Relaxed structures: Mg6ZnO7

In Mg6ZnO7, every Zn atom was replaced by Cu, Cd or Sn. Each began in the structure of Mg6ZnO7, and the atoms and the lattice relaxed within its symmetry.

Mg6ZnO7 (R-3m), relaxed in PBEsol:
{"group": "R-3m", "cell": {"a": 2.987, "c": 51.13}, "sites": [["Mg", "6c", 0, 0, 0.0713], ["Mg", "6c", 0, 0, 0.2144], ["Mg", "6c", 0, 0, 0.3571], ["O", "3a", 0, 0, 0], ["O", "6c", 0, 0, 0.1421], ["O", "6c", 0, 0, 0.2858], ["O", "6c", 0, 0, 0.4284], ["Zn", "3b", 0, 0, 0.5]]}

Mg6CdO7 (R-3m), held on the lattice of Mg6ZnO7, relaxed in PBEsol:
{"group": "R-3m", "cell": {"a": 2.987, "c": 51.13}, "sites": [["Cd", "3b", 0, 0, 0.5], ["Mg", "6c", 0, 0, 0.0692], ["Mg", "6c", 0, 0, 0.2179], ["Mg", "6c", 0, 0, 0.3564], ["O", "3a", 0, 0, 0], ["O", "6c", 0, 0, 0.1375], ["O", "6c", 0, 0, 0.2872], ["O", "6c", 0, 0, 0.4256]]}
